Relaxed structures: SnO2

A uniaxial stress strained SnO2 along [100]. Positive strain is tensile. The atoms and the rest of the lattice relaxed, so that the only stress is the imposed one.

SnO2 (P42/mnm), -1.5% uniaxial strain along [100], relaxed in PBEsol (GPAW):
{"group": "Pnnm", "cell": {"a": 4.69, "b": 4.808, "c": 3.212}, "sites": [["O", "4g", 0.1989, 0.8112, 0.5], ["Sn", "2a", 0, 0, 0]]}

SnO2 (P42/mnm), -1.5% uniaxial strain along [100], relaxed in PW91 (VASP):
{"group": "Pnnm", "cell": {"a": 4.756, "b": 4.872, "c": 3.246}, "sites": [["O", "4g", 0.1973, 0.8102, 0.5], ["Sn", "2a", 0, 0, 0]]}

SnO2 (P42/mnm), -1.5% uniaxial strain along [100], relaxed in r2SCAN (VASP):
{"group": "Pnnm", "cell": {"a": 4.694, "b": 4.809, "c": 3.215}, "sites": [["O", "4g", 0.198, 0.8096, 0.5], ["Sn", "2a", 0, 0, 0]]}

SnO2 (P42/mnm), -1.5% uniaxial strain along [100], relaxed in PBE (CP2K):
{"group": "Pnnm", "cell": {"a": 4.775, "b": 4.893, "c": 3.295}, "sites": [["O", "4g", 0.1978, 0.8123, 0.5], ["Sn", "2a", 0, 0, 0]]}

SnO2 (P42/mnm), -0.75% uniaxial strain along [100], relaxed in PBEsol (GPAW):
{"group": "Pnnm", "cell": {"a": 4.726, "b": 4.784, "c": 3.209}, "sites": [["O", "4g", 0.1953, 0.8078, 0.5], ["Sn", "2a", 0, 0, 0]]}

SnO2 (P42/mnm), -0.75% uniaxial strain along [100], relaxed in PW91 (VASP):
{"group": "Pnnm", "cell": {"a": 4.792, "b": 4.85, "c": 3.243}, "sites": [["O", "4g", 0.1952, 0.8081, 0.5], ["Sn", "2a", 0, 0, 0]]}

SnO2 (P42/mnm), -0.75% uniaxial strain along [100], relaxed in r2SCAN (VASP):
{"group": "Pnnm", "cell": {"a": 4.73, "b": 4.787, "c": 3.212}, "sites": [["O", "4g", 0.1957, 0.8074, 0.5], ["Sn", "2a", 0, 0, 0]]}

SnO2 (P42/mnm), -0.75% uniaxial strain along [100], relaxed in PBE (CP2K):
{"group": "Pnnm", "cell": {"a": 4.811, "b": 4.872, "c": 3.291}, "sites": [["O", "4g", 0.1975, 0.8121, 0.5], ["Sn", "2a", 0, 0, 0]]}

SnO2 (P42/mnm), +0.75% uniaxial strain along [100], relaxed in PBEsol (GPAW):
{"group": "Pnnm", "cell": {"a": 4.739, "b": 4.797, "c": 3.202}, "sites": [["O", "4g", 0.1953, 0.8077, 0.5], ["Sn", "2a", 0, 0, 0]]}

SnO2 (P42/mnm), +0.75% uniaxial strain along [100], relaxed in PW91 (VASP):
{"group": "Pnnm", "cell": {"a": 4.807, "b": 4.864, "c": 3.236}, "sites": [["O", "4g", 0.1951, 0.808, 0.5], ["Sn", "2a", 0, 0, 0]]}

SnO2 (P42/mnm), +0.75% uniaxial strain along [100], relaxed in r2SCAN (VASP):
{"group": "Pnnm", "cell": {"a": 4.745, "b": 4.802, "c": 3.205}, "sites": [["O", "4g", 0.1956, 0.8072, 0.5], ["Sn", "2a", 0, 0, 0]]}

SnO2 (P42/mnm), +0.75% uniaxial strain along [100], relaxed in PBE (CP2K):
{"group": "Pnnm", "cell": {"a": 4.823, "b": 4.884, "c": 3.287}, "sites": [["O", "4g", 0.1971, 0.8118, 0.5], ["Sn", "2a", 0, 0, 0]]}

SnO2 (P42/mnm), +1.5% uniaxial strain along [100], relaxed in PBEsol (GPAW):
{"group": "Pnnm", "cell": {"a": 4.718, "b": 4.833, "c": 3.199}, "sites": [["O", "4g", 0.1974, 0.8097, 0.5], ["Sn", "2a", 0, 0, 0]]}

SnO2 (P42/mnm), +1.5% uniaxial strain along [100], relaxed in PW91 (VASP):
{"group": "Pnnm", "cell": {"a": 4.785, "b": 4.901, "c": 3.233}, "sites": [["O", "4g", 0.1968, 0.8096, 0.5], ["Sn", "2a", 0, 0, 0]]}

SnO2 (P42/mnm), +1.5% uniaxial strain along [100], relaxed in r2SCAN (VASP):
{"group": "Pnnm", "cell": {"a": 4.724, "b": 4.837, "c": 3.201}, "sites": [["O", "4g", 0.1972, 0.8088, 0.5], ["Sn", "2a", 0, 0, 0]]}

SnO2 (P42/mnm), +1.5% uniaxial strain along [100], relaxed in PBE (CP2K):
{"group": "Pnnm", "cell": {"a": 4.803, "b": 4.92, "c": 3.283}, "sites": [["O", "4g", 0.1975, 0.8121, 0.5], ["Sn", "2a", 0, 0, 0]]}

SnO2 (P42/mnm), +1.5% uniaxial strain along [100], other dimensions held, relaxed in PBEsol (GPAW):
{"group": "Pnnm", "cell": {"a": 4.762, "b": 4.833, "c": 3.206}, "sites": [["O", "4g", 0.1955, 0.8084, 0.5], ["Sn", "2a", 0, 0, 0]]}

SnO2 (P42/mnm), +1.5% uniaxial strain along [100], other dimensions held, relaxed in PW91 (VASP):
{"group": "Pnnm", "cell": {"a": 4.828, "b": 4.901, "c": 3.24}, "sites": [["O", "4g", 0.1951, 0.8085, 0.5], ["Sn", "2a", 0, 0, 0]]}

SnO2 (P42/mnm), +1.5% uniaxial strain along [100], other dimensions held, relaxed in r2SCAN (VASP):
{"group": "Pnnm", "cell": {"a": 4.766, "b": 4.837, "c": 3.208}, "sites": [["O", "4g", 0.1957, 0.8079, 0.5], ["Sn", "2a", 0, 0, 0]]}

SnO2 (P42/mnm), +1.5% uniaxial strain along [100], other dimensions held, relaxed in PBE (CP2K):
{"group": "Pnnm", "cell": {"a": 4.847, "b": 4.92, "c": 3.289}, "sites": [["O", "4g", 0.1964, 0.8117, 0.5], ["Sn", "2a", 0, 0, 0]]}
